Relaxed structures: LaRu2Si2

One point defect at a time was put into LaRu2Si2: Si vacancy; Ru vacancy; Si-on-Ru antisite. The perfect cell has 25 atoms. Its lattice was held, and the atoms relaxed.

A neutral Si-on-Ru antisite in LaRu2Si2 (I4/mmm), 25-atom cell, relaxed in PBEsol (Quantum ESPRESSO):
{"group": "I-4", "cell": {"a": 9.383, "c": 9.859}, "sites": [["La", "2a", 0, 0, 0], ["La", "8g", 0.0988, 0.2994, 0.5004], ["Ru", "2d", 0, 0.5, 0.75], ["Ru", "8g", 0.0983, 0.7948, 0.2496], ["Ru", "8g", 0.0997, 0.801, 0.7511], ["Si", "2c", 0, 0.5, 0.25], ["Si", "4e", 0, 0, 0.3638], ["Si", "8g", 0.1007, 0.3, 0.8632], ["Si", "8g", 0.1033, 0.294, 0.1274]]}
